Relaxed structures: TaNb2Mo3

Films of TaNb2Mo3 were cut with (010) or (110) faces. Each has the bulk's composition, and bare surfaces. Indices refer to the conventional cell of the ordered crystal (Amm2). The in-plane lattice was held at the bulk's, and all atoms relaxed.

The (110) surface of TaNb2Mo3 (Amm2), 7.8 Å film, relaxed in r2SCAN:
36
Lattice="13.5844 0 0 0 5.6004 0 0 0 19.5305" pbc="T T F"
Nb 11.475 3.606 6.541
Mo 2.101 0.896 6.647
Nb 2.112 3.546 6.604
Ta 11.362 0.84 6.657
Mo 6.893 0.895 6.701
Mo 6.822 3.65 6.691
Ta 4.498 1.873 7.719
Nb 4.568 4.654 7.68
Mo 9.068 1.839 7.801
Nb 9.074 4.631 7.767
Mo 13.538 4.585 7.819
Mo 0.015 1.819 7.855
Mo 6.788 0.032 9.042
Nb 2.224 5.573 9.047
Mo 2.215 2.778 9.095
Mo 6.831 2.834 9.059
Nb 11.365 5.537 9.145
Ta 11.31 2.736 9.15
Nb 4.573 0.932 10.385
Ta 4.517 3.733 10.38
Mo 9.007 3.691 10.436
Mo 13.58 0.837 10.488
Nb 9.016 0.896 10.483
Mo 0.039 3.635 10.471
Mo 6.746 1.884 11.711
Mo 2.275 4.63 11.729
Mo 6.807 4.65 11.675
Nb 2.282 1.838 11.763
Ta 11.29 4.596 11.811
Nb 11.361 1.815 11.85
Mo 0.029 2.819 12.84
Mo 0.101 5.574 12.83
Ta 4.57 0.028 12.874
Nb 8.904 2.923 12.926
Mo 8.893 5.573 12.884
Nb 4.683 2.863 12.989

The (110) surface of TaNb2Mo3 (Amm2), 7.8 Å film, relaxed in PBEsol:
36
Lattice="13.4944 0 0 0 5.5552 0 0 0 19.5305" pbc="T T F"
Nb 2.104 3.541 6.631
Nb 11.381 3.585 6.578
Ta 11.291 0.834 6.666
Mo 2.096 0.882 6.677
Mo 6.845 0.888 6.718
Mo 6.777 3.625 6.71
Ta 4.47 1.853 7.731
Nb 4.533 4.615 7.7
Mo 9.005 1.823 7.812
Nb 9.012 4.593 7.78
Mo 13.453 4.555 7.838
Mo 0.017 1.806 7.866
Mo 6.742 0.025 9.052
Mo 2.203 2.757 9.105
Mo 6.785 2.803 9.068
Nb 2.212 5.527 9.067
Ta 11.237 2.717 9.157
Nb 11.287 5.495 9.151
Nb 4.54 0.922 10.38
Ta 4.49 3.7 10.374
Mo 8.95 3.66 10.426
Mo 13.489 0.837 10.478
Nb 8.959 0.889 10.463
Mo 0.038 3.614 10.462
Mo 6.706 1.862 11.693
Mo 2.258 4.594 11.718
Mo 6.764 4.61 11.664
Nb 2.265 1.824 11.751
Nb 11.28 1.802 11.83
Ta 11.217 4.564 11.8
Mo 0.029 2.791 12.82
Mo 0.098 5.528 12.813
Ta 4.544 0.027 12.864
Nb 8.851 2.876 12.9
Mo 8.843 5.535 12.853
Nb 4.634 2.832 12.953
